Relaxed structures: GaAlP2

A uniaxial stress strained GaAlP2 along [100]. Positive strain is tensile. Indices refer to the conventional cell of the ordered crystal (P-4m2). On the cubic axes of the simpler crystal in which Al and Ga aren't told apart, [100] is of the type <110>. The atoms and the rest of the lattice relaxed, so that the only stress is the imposed one.

GaAlP2 (P-4m2), -1.5% uniaxial strain along [100], relaxed in PBE:
{"group": "Pmm2", "cell": {"a": 3.839, "b": 3.898, "c": 5.538}, "sites": [["Al", "1d", 0.5, 0.5, 0.5011], ["Ga", "1a", 0, 0, 0.001], ["P", "1b", 0, 0.5, 0.2499], ["P", "1c", 0.5, 0, 0.748]]}

GaAlP2 (P-4m2), -0.75% uniaxial strain along [100], relaxed in PBE:
{"group": "Pmm2", "cell": {"a": 3.869, "b": 3.897, "c": 5.52}, "sites": [["Al", "1d", 0.5, 0.5, 0.5005], ["Ga", "1a", 0, 0, 0.0005], ["P", "1b", 0, 0.5, 0.2506], ["P", "1c", 0.5, 0, 0.7484]]}

GaAlP2 (P-4m2), +0.75% uniaxial strain along [100], relaxed in PBE:
{"group": "Pmm2", "cell": {"a": 3.896, "b": 3.927, "c": 5.483}, "sites": [["Al", "1d", 0.5, 0.5, 0.5006], ["Ga", "1a", 0, 0, 0.0005], ["P", "1b", 0, 0.5, 0.2507], ["P", "1c", 0.5, 0, 0.7482]]}

GaAlP2 (P-4m2), +1.5% uniaxial strain along [100], relaxed in PBE:
{"group": "Pmm2", "cell": {"a": 3.895, "b": 3.956, "c": 5.465}, "sites": [["Al", "1d", 0.5, 0.5, 0.5011], ["Ga", "1a", 0, 0, 0.001], ["P", "1b", 0, 0.5, 0.2504], ["P", "1c", 0.5, 0, 0.7475]]}

GaAlP2 (P-4m2), +1.5% uniaxial strain along [100], other dimensions held, relaxed in PBE:
{"group": "Pmm2", "cell": {"a": 3.898, "b": 3.956, "c": 5.499}, "sites": [["Al", "1d", 0.5, 0.5, 0.501], ["Ga", "1a", 0, 0, 0.0009], ["P", "1b", 0, 0.5, 0.2504], ["P", "1c", 0.5, 0, 0.7476]]}
